Relaxed structures: AcCuF6

Hydrostatic pressure was applied to AcCuF6. The atoms and the lattice relaxed at each pressure.

AcCuF6 (C2/m), spin-polarized, relaxed in PBEsol:
{"group": "C2/m", "cell": {"a": 6.143, "b": 7.143, "c": 4.697, "beta": 103.26}, "sites": [["Ac", "2d", 0, 0.5, 0.5], ["Cu", "2a", 0, 0, 0], ["F", "4i", 0.208, 0.5, 0.0659], ["F", "8j", 0.1157, 0.1782, 0.2934]]}

AcCuF6 (C2/m), spin-polarized, relaxed in r2SCAN:
{"group": "C2/m", "cell": {"a": 6.166, "b": 7.154, "c": 4.717, "beta": 103.07}, "sites": [["Ac", "2d", 0, 0.5, 0.5], ["Cu", "2a", 0, 0, 0], ["F", "4i", 0.2111, 0.5, 0.0675], ["F", "8j", 0.1117, 0.1779, 0.2894]]}

AcCuF6 (C2/m), spin-polarized, relaxed in HISS:
{"group": "C2/m", "cell": {"a": 6.152, "b": 7.128, "c": 4.707, "beta": 102.93}, "sites": [["Ac", "2d", 0, 0.5, 0.5], ["Cu", "2a", 0, 0, 0], ["F", "4i", 0.2133, 0.5, 0.0675], ["F", "8j", 0.1099, 0.177, 0.2868]]}

AcCuF6 (C2/m), at 2.5 GPa, spin-polarized, relaxed in HSE06:
{"group": "C2/m", "cell": {"a": 6.132, "b": 7.103, "c": 4.69, "beta": 102.91}, "sites": [["Ac", "2d", 0, 0.5, 0.5], ["Cu", "2a", 0, 0, 0], ["F", "4i", 0.2113, 0.5, 0.0674], ["F", "8j", 0.111, 0.1779, 0.2888]]}

AcCuF6 (C2/m), at 2.5 GPa, spin-polarized, relaxed in PBEsol:
{"group": "C2/m", "cell": {"a": 6.103, "b": 7.081, "c": 4.661, "beta": 103.12}, "sites": [["Ac", "2d", 0, 0.5, 0.5], ["Cu", "2a", 0, 0, 0], ["F", "4i", 0.2075, 0.5, 0.0669], ["F", "8j", 0.1153, 0.1791, 0.2939]]}

AcCuF6 (C2/m), at 2.5 GPa, spin-polarized, relaxed in r2SCAN:
{"group": "C2/m", "cell": {"a": 6.125, "b": 7.096, "c": 4.682, "beta": 102.96}, "sites": [["Ac", "2d", 0, 0.5, 0.5], ["Cu", "2a", 0, 0, 0], ["F", "4i", 0.2105, 0.5, 0.0684], ["F", "8j", 0.1115, 0.1787, 0.29]]}

AcCuF6 (C2/m), at 5 GPa, spin-polarized, relaxed in HSE06:
{"group": "C2/m", "cell": {"a": 6.093, "b": 7.049, "c": 4.656, "beta": 102.8}, "sites": [["Ac", "2d", 0, 0.5, 0.5], ["Cu", "2a", 0, 0, 0], ["F", "4i", 0.2107, 0.5, 0.0682], ["F", "8j", 0.1109, 0.1786, 0.2895]]}

AcCuF6 (C2/m), at 5 GPa, spin-polarized, relaxed in PBEsol:
{"group": "C2/m", "cell": {"a": 6.065, "b": 7.028, "c": 4.628, "beta": 103.01}, "sites": [["Ac", "2d", 0, 0.5, 0.5], ["Cu", "2a", 0, 0, 0], ["F", "4i", 0.207, 0.5, 0.0678], ["F", "8j", 0.115, 0.1798, 0.2944]]}

AcCuF6 (C2/m), at 5 GPa, spin-polarized, relaxed in r2SCAN:
{"group": "C2/m", "cell": {"a": 6.087, "b": 7.046, "c": 4.65, "beta": 102.89}, "sites": [["Ac", "2d", 0, 0.5, 0.5], ["Cu", "2a", 0, 0, 0], ["F", "4i", 0.2099, 0.5, 0.0692], ["F", "8j", 0.1114, 0.1794, 0.2906]]}

AcCuF6 (C2/m), at 7.5 GPa, spin-polarized, relaxed in HSE06:
{"group": "C2/m", "cell": {"a": 6.057, "b": 7.002, "c": 4.627, "beta": 102.73}, "sites": [["Ac", "2d", 0, 0.5, 0.5], ["Cu", "2a", 0, 0, 0], ["F", "4i", 0.2101, 0.5, 0.0689], ["F", "8j", 0.1109, 0.1793, 0.2901]]}

AcCuF6 (C2/m), at 7.5 GPa, spin-polarized, relaxed in PBEsol:
{"group": "C2/m", "cell": {"a": 6.031, "b": 6.982, "c": 4.599, "beta": 102.94}, "sites": [["Ac", "2d", 0, 0.5, 0.5], ["Cu", "2a", 0, 0, 0], ["F", "4i", 0.2066, 0.5, 0.0686], ["F", "8j", 0.1149, 0.1804, 0.2949]]}

AcCuF6 (C2/m), at 7.5 GPa, spin-polarized, relaxed in r2SCAN:
{"group": "C2/m", "cell": {"a": 6.052, "b": 7.002, "c": 4.622, "beta": 102.84}, "sites": [["Ac", "2d", 0, 0.5, 0.5], ["Cu", "2a", 0, 0, 0], ["F", "4i", 0.2094, 0.5, 0.0698], ["F", "8j", 0.1113, 0.18, 0.2911]]}

AcCuF6 (C2/m), at 10 GPa, spin-polarized, relaxed in HSE06:
{"group": "C2/m", "cell": {"a": 6.023, "b": 6.96, "c": 4.6, "beta": 102.69}, "sites": [["Ac", "2d", 0, 0.5, 0.5], ["Cu", "2a", 0, 0, 0], ["F", "4i", 0.2096, 0.5, 0.0695], ["F", "8j", 0.1109, 0.1798, 0.2906]]}

AcCuF6 (C2/m), at 10 GPa, spin-polarized, relaxed in PBEsol:
{"group": "C2/m", "cell": {"a": 5.999, "b": 6.94, "c": 4.573, "beta": 102.89}, "sites": [["Ac", "2d", 0, 0.5, 0.5], ["Cu", "2a", 0, 0, 0], ["F", "4i", 0.2063, 0.5, 0.0692], ["F", "8j", 0.1147, 0.1809, 0.2953]]}

AcCuF6 (C2/m), at 10 GPa, spin-polarized, relaxed in r2SCAN:
{"group": "C2/m", "cell": {"a": 6.02, "b": 6.962, "c": 4.596, "beta": 102.81}, "sites": [["Ac", "2d", 0, 0.5, 0.5], ["Cu", "2a", 0, 0, 0], ["F", "4i", 0.209, 0.5, 0.0704], ["F", "8j", 0.1113, 0.1805, 0.2916]]}

AcCuF6 (C2/m), at 10 GPa, spin-polarized, relaxed in HISS:
{"group": "C2/m", "cell": {"a": 6.008, "b": 6.939, "c": 4.588, "beta": 102.65}, "sites": [["Ac", "2d", 0, 0.5, 0.5], ["Cu", "2a", 0, 0, 0], ["F", "4i", 0.2108, 0.5, 0.0702], ["F", "8j", 0.1098, 0.1796, 0.2893]]}
